Crystal record: PbAs2O2Te2 (R-3m)

PbAs2O2Te2 was built from PbBi2S2Te2 (R-3m) by replacing Bi by As, then replacing S by O.

How was it computed?
We optimised the atoms and lattice with plane-wave rVV10 in the DFT code, keeping the symmetry. We then ran the hybrid HSE06 on the result. For comparison we relaxed it with r2SCAN+rVV10.

Computing times, on virtual CPUs of a shared Intel Xeon (Granite Rapids) server
Method | k-points | One run
rVV10 | 8×8×8 | 1.8 min on 1 CPU
r2SCAN+rVV10 | 8×8×8 | 1.9 min on 1 CPU
HSE06 | 5×5×5 | 3.2 min on 2 CPUs
One run is the wall time to compute the 7-atom cell from scratch, at fixed geometry with those k-points, plus any analysis of its bands, orbitals and charges, which differs between methods.

A machine-learned potential finds that this structure, once disturbed, distorts and gains at least 183 meV per atom. The HSE06 k-mesh misses a band edge, which was reached by a step of 0.21 eV along the rVV10 bands. Spin-orbit coupling is left out of the properties listed below, though the crystal holds Pb and Te. The geometry comes from the rVV10 functional, which tends to make lattice constants too large, by up to about 3%.

Where are the atoms?
The crystal is trigonal (R-3m). Its primitive cell in POSCAR format:
PbAs2O2Te2
1.0
1.9051 3.2998 0
-1.9051 3.2998 0
0 -2.1998 12.289
O Te Pb As
2 2 1 2
Direct
0.2935 0.2935 0.8806
0.7065 0.7065 0.1194
0.8798 0.8798 0.6393
0.1202 0.1202 0.3607
0 0 0
0.5924 0.5924 0.7771
0.4076 0.4076 0.2229

What does the calculation predict?
Method | Band gap (eV) | Formation energy (eV/atom) | Volume per atom (Å³) | Harmonic-mean electron mass (m_e)
rVV10 | 0.50 | −0.444 | 22.07 | 0.072
HSE06 | 0.99 | n/a | n/a | n/a
r2SCAN+rVV10 | 0.74 | n/a | 21.10 | n/a

In rVV10 the gap is nearly direct; the valence edge is mainly Te p and O p.

What is known of its stability?
At 0 K, rVV10 finds it unstable, with imaginary vibration at the zone centre (down to 140i cm⁻¹).